Relaxed structures: Al5PAs4

In Al5PAs4, one P atom in 4 was replaced by S or Ge. All runs used one cell of 40 atoms, in which the atoms and the lattice relaxed.

S substituting for P in Al5PAs4 (R3m), 1 in 4, spin-polarized, relaxed in PBE (Quantum ESPRESSO):
{"group": "R3m", "cell": {"a": 8.062, "c": 48.97}, "sites": [["Al", "3a", 0, 0, 0.1016], ["Al", "3a", 0, 0, 0.2995], ["Al", "3a", 0, 0, 0.5015], ["Al", "3a", 0, 0, 0.6998], ["Al", "3a", 0, 0, 0.8989], ["Al", "9b", 0.0005, 0.5003, 0.7002], ["Al", "9b", 0.0008, 0.5004, 0.1009], ["Al", "9b", 0.0017, 0.5009, 0.8985], ["Al", "9b", 0.1673, 0.3345, 0.6324], ["Al", "9b", 0.1721, 0.3443, 0.835], ["As", "3a", 0, 0, 0.0509], ["As", "3a", 0, 0, 0.2489], ["As", "3a", 0, 0, 0.4511], ["As", "3a", 0, 0, 0.649], ["As", "9b", 0.0001, 0.5001, 0.2483], ["As", "9b", 0.0004, 0.5002, 0.6496], ["As", "9b", 0.0021, 0.5011, 0.4514], ["As", "9b", 0.1669, 0.3338, 0.3837], ["P", "9b", 0.1678, 0.3355, 0.1832], ["S", "3a", 0, 0, 0.8497]]}

Ge substituting for P in Al5PAs4 (R3m), 1 in 4, spin-polarized, relaxed in PBE (Quantum ESPRESSO):
{"group": "R3m", "cell": {"a": 8.058, "c": 49.513}, "sites": [["Al", "3a", 0, 0, 0.0992], ["Al", "3a", 0, 0, 0.2989], ["Al", "3a", 0, 0, 0.5015], ["Al", "3a", 0, 0, 0.7007], ["Al", "3a", 0, 0, 0.8998], ["Al", "9b", 0.0006, 0.5003, 0.1008], ["Al", "9b", 0.0023, 0.5012, 0.2997], ["Al", "9b", 0.1668, 0.3335, 0.2317], ["Al", "9b", 0.1674, 0.3348, 0.033], ["Al", "9b", 0.17, 0.3401, 0.8341], ["As", "3a", 0, 0, 0.0493], ["As", "3a", 0, 0, 0.2487], ["As", "3a", 0, 0, 0.4514], ["As", "3a", 0, 0, 0.6507], ["As", "9b", 0.001, 0.5005, 0.0506], ["As", "9b", 0.003, 0.5015, 0.2497], ["As", "9b", 0.1671, 0.3341, 0.9829], ["As", "9b", 0.1683, 0.3366, 0.7839], ["Ge", "3a", 0, 0, 0.8505], ["P", "9b", 0.1669, 0.3338, 0.1833]]}
